Magnetic moments of Sm4Ni7Ge6 (Im-3m)

The starting structure is that of Lu4Rh7Ge6 (Im-3m), with Lu replaced by Sm, and Rh replaced by Ni.

Method
VASP relaxed the atoms and the lattice in PBE, with PBE PAW potentials (Ni_pv, Ge_d, Sm_3), a 520 eV cutoff, Gaussian smearing of 0.1 eV and 5×5×5 k-points along the computed cell's own vectors. The spins are collinear and spin–orbit coupling is left out, so no moment has an orbital part. An atom's moment is the part within a sphere round it, so the atoms' moments needn't add up to the cell's.

Computing times, on virtual CPUs of a shared server
Method | k-points | Work | Runs | Total CPU time
PBE (VASP) | 5×5×5 | 1 cell of 17 atoms, relaxed | 4 | 2.5 h
A total includes any relaxation, mostly from another method's geometry, and further runs for band edges, spin states, other properties or references, whose cells and meshes can differ.

The 4f electrons of Sm are frozen in the core, as in Sm³⁺, so no computed moment includes theirs. By Hund's rules the free ion has 0.71 μB, from spin and orbit together, and a crystal's field can lower that. The PBE formation energy is against the pure elements, each relaxed by the same method, and has no fitted corrections. In a test on known compounds, such values lay typically 0.05 eV per atom from measured enthalpies, and over 0.18 in one case of ten. It doesn't show whether the crystal is stable against other compounds.

Structure
The crystal is cubic (Im-3m). Its 17-atom cell in POSCAR format:
Sm4Ni7Ge6
1.0
-4.1567 4.1567 4.1567
4.1567 -4.1567 4.1567
4.1567 4.1567 -4.1567
Ni Ge Sm
7 6 4
Direct
0.75 0.5 0.25
0.5 0.25 0.75
0.75 0.25 0.5
0.25 0.75 0.5
0.25 0.5 0.75
0.5 0.75 0.25
0 0 0
0.6687 0 0.6687
0.6687 0.6687 0
0.3313 0.3313 0
0 0.6687 0.6687
0 0.3313 0.3313
0.3313 0 0.3313
0.5 0.5 0.5
0 0.5 0
0.5 0 0
0 0 0.5

Spin moments in μB, without the 4f electrons of Sm, in the same order of atoms:
PBE: 0.00 0.00 0.00 0.00 0.00 0.00 0.00 0.00 0.00 0.00 0.00 0.00 0.00 0.00 0.00 0.00 0.00

Results
Property | Method and value
Net spin moment of the 17-atom cell, without the 4f electrons of Sm | PBE gives 0.00 μB
Formation energy | PBE gives −0.595 eV/atom
Volume | PBE gives 16.90 Å³ per atom

In PBE the state given has no atom with a moment of 0.1 μB or more, and no gap or one of under 0.1 eV. Its spins started with sizes of 1.5 μB on Ni. The crystal was first relaxed from a start with parallel spins, and two other patterns of signs were then tried at that geometry. Both ended with much the same moments as the first. An order that wasn't tried may lie lower. The relaxation kept the symmetry of the atoms and their starting spins. Any distortions of under 0.02 Å were then averaged out.